Computed properties of Zr4NiCu3 (P4/mmm)

This crystal was built from Sc4NiCu3 (P4/mmm) by replacing Sc by Zr.

The DFT code relaxed the cell in r2SCAN, with the DFT code's soft PAW datasets, plane waves to 500 eV, Gaussian smearing of 0.1 eV. A copy was also relaxed with the hybrid HSE06 and PBEsol.

Computing times, on virtual CPUs of a shared AMD EPYC server
Method | k-points | One run
r2SCAN | 12×12×3 | 50 s on 1 CPU
PBEsol | 12×12×3 | 34 s on 1 CPU
r2SCAN+rVV10 | 12×12×3 | 82 s on 2 CPUs
HSE06 | 10×10×3 | 44 s on 8 CPUs
One run is the wall time to compute the 8-atom cell from scratch, at fixed geometry with those k-points, plus any analysis of its bands, orbitals and charges, which differs between methods.

A machine-learned potential finds that this structure, once disturbed, distorts and gains at least 15 meV per atom. The properties listed below are for a state with no moment on Ni. HSE06 tends to make a metal's bands too wide and its moments too large, so a GGA is often nearer to measurement. The density of states is a broadened average over interpolated bands, and can be 20% or more from the value at the Fermi level itself.

Property | Method and value
Formation energy (eV/atom) | r2SCAN gives −0.156, HSE06 gives −0.113, PBEsol gives −0.178
Volume per atom (Å³) | r2SCAN gives 16.99, HSE06 gives 17.11, PBEsol gives 16.54
Bulk modulus (GPa) | PBEsol gives 136
Density of states at E_F (states/eV per atom) | r2SCAN gives 1.21, HSE06 gives 0.84, PBEsol gives 1.21
Highest phonon at Γ (cm⁻¹) | PBEsol gives 209

It has no band gap in r2SCAN, and the states at the Fermi level are mainly Zr d. It has none in HSE06 either.

At 0 K, PBEsol finds no imaginary vibration at the zone centre, though the machine-learned potential PET-OMat-S finds it unstable, with imaginary vibration in a supercell of 32 atoms (down to 61i cm⁻¹).

The crystal is tetragonal (P4/mmm). Its primitive cell in extended XYZ format, in Å:
8
Lattice="3.2503 0 0 0 3.2503 0 0 0 12.8654" pbc="T T T"
Zr 0 0 1.549
Zr 0 0 11.316
Zr 0 0 4.798
Zr 0 0 8.067
Ni 1.625 1.625 0
Cu 1.625 1.625 6.433
Cu 1.625 1.625 3.18
Cu 1.625 1.625 9.686